Relaxed structures: Nb5Cu

Superlattices of Nb5Cu and Nb5Ag were built with (001) interfaces. Each has n planes of Cu and then n of Ag, and n was varied. Each stands free: its atoms and lattice relaxed, so the two kinds of layer share one in-plane lattice. The two pure crystals are given unstrained, in the same structure.

Nb5Cu (Cmmm), relaxed in r2SCAN (VASP):
{"group": "Cmmm", "cell": {"a": 4.524, "b": 13.366, "c": 3.372}, "sites": [["Cu", "2c", 0, 0.5, 0.5], ["Nb", "2a", 0, 0, 0], ["Nb", "4i", 0, 0.3345, 0], ["Nb", "4j", 0, 0.1616, 0.5]]}

Nb5Cu (Cmmm), relaxed in PBEsol (Quantum ESPRESSO):
{"group": "Cmmm", "cell": {"a": 4.479, "b": 13.266, "c": 3.339}, "sites": [["Cu", "2c", 0, 0.5, 0.5], ["Nb", "2a", 0, 0, 0], ["Nb", "4i", 0, 0.3345, 0], ["Nb", "4j", 0, 0.1617, 0.5]]}

Nb10CuAg (Cmmm), 1 + 1 superlattice, relaxed in PBEsol (Quantum ESPRESSO):
{"group": "Cmmm", "cell": {"a": 4.547, "b": 13.346, "c": 6.699}, "sites": [["Ag", "2b", 0, 0.5, 0], ["Cu", "2c", 0, 0.5, 0.5], ["Nb", "4i", 0, 0.1622, 0], ["Nb", "4j", 0, 0.1624, 0.5], ["Nb", "4k", 0, 0, 0.2592], ["Nb", "8n", 0, 0.3304, 0.2529]]}

Nb10CuAg (Cmmm), 2 + 2 superlattice, relaxed in r2SCAN (VASP):
{"group": "Cmmm", "cell": {"a": 4.601, "b": 13.451, "c": 13.499}, "sites": [["Ag", "4l", 0, 0.5, 0.3727], ["Cu", "4l", 0, 0.5, 0.1233], ["Nb", "2a", 0, 0, 0], ["Nb", "2d", 0, 0, 0.5], ["Nb", "4i", 0, 0.3342, 0], ["Nb", "4j", 0, 0.3275, 0.5], ["Nb", "4k", 0, 0, 0.2436], ["Nb", "8n", 0, 0.1623, 0.1237], ["Nb", "8n", 0, 0.1625, 0.3737], ["Nb", "8n", 0, 0.3303, 0.2462]]}

Nb10CuAg (Cmmm), 2 + 2 superlattice, relaxed in PBEsol (Quantum ESPRESSO):
{"group": "Cmmm", "cell": {"a": 4.551, "b": 13.35, "c": 13.383}, "sites": [["Ag", "4l", 0, 0.5, 0.3726], ["Cu", "4l", 0, 0.5, 0.1229], ["Nb", "2a", 0, 0, 0], ["Nb", "2d", 0, 0, 0.5], ["Nb", "4i", 0, 0.334, 0], ["Nb", "4j", 0, 0.3277, 0.5], ["Nb", "4k", 0, 0, 0.2436], ["Nb", "8n", 0, 0.1623, 0.1236], ["Nb", "8n", 0, 0.1624, 0.3737], ["Nb", "8n", 0, 0.3304, 0.2462]]}

Nb5Ag (Cmmm), relaxed in PBEsol (Quantum ESPRESSO):
{"group": "Cmmm", "cell": {"a": 4.63, "b": 13.428, "c": 3.345}, "sites": [["Ag", "2c", 0, 0.5, 0.5], ["Nb", "2a", 0, 0, 0], ["Nb", "4i", 0, 0.3266, 0], ["Nb", "4j", 0, 0.1626, 0.5]]}
